ZrSn2S4Se2 (P3m1)

The starting structure is that of SnS2 (P-3m1), with 1/3 of the Sn replaced by Zr and 1/3 of the S replaced by Se in one ordered arrangement.

How was it computed?
GPAW relaxed the cell in PBE+D3(BJ), with GPAW's PBE PAW data sets, plane waves to 550 eV, Gaussian smearing of 0.1 eV, D3(BJ) dispersion. That geometry also served for the hybrid HSE06 (VASP). A copy was also relaxed with the machine-learned potential PET-OMat-S+D3(BJ).

Computing times, on virtual CPUs of a shared server
Method | k-points | One run
PBE+D3(BJ) (GPAW) | 9×9×2 | 2.1 min on 2 CPUs
rSCAN (GPAW) | 9×9×2 | 5.2 min on 4 CPUs
HSE06 (VASP) | 5×5×1 | not given
PET-OMat-S+D3(BJ) | n/a | under 1 s on 1 CPU
One run is the wall time to compute the 9-atom cell from scratch, at fixed geometry with those k-points, plus any analysis of its bands, orbitals and charges, which differs between methods.

The HSE06 k-mesh misses a band edge, which was reached by a step of 0.11 eV along the PBE+D3(BJ) bands. The formation energy's elemental references include the S8 molecule.

Where are the atoms?
The crystal is trigonal, P3m1 (No. 156), with a = 3.698 Å, c = 17.524 Å. Its sites are S 1b (1/3, 2/3, 0.4251), 1c (2/3, 1/3, 0.5835), 1b (1/3, 2/3, 0.7506), 1c (2/3, 1/3, 0.9106); Se 1b (1/3, 2/3, 0.0839), 1c (2/3, 1/3, 0.2481); Zr 1a (0, 0, 0.9901); Sn 1a (0, 0, 0.3410), 1a (0, 0, 0.6670).

What is known of its stability?
At 0 K, PET-OMat-S+D3(BJ) finds no imaginary vibration in a supercell of 36 atoms.

What does the calculation predict?
Property | PBE+D3(BJ) | HSE06 | PET-OMat-S+D3(BJ)
Band gap (eV) | 0.51 | 1.21 | n/a
Formation energy (eV/atom) | −0.842 | n/a | −0.832
Volume per atom (Å³) | 23.06 | n/a | 23.25
Bulk modulus (GPa) | n/a | n/a | 41

In PBE+D3(BJ) the gap is indirect; the valence edge is mainly Se p and S p.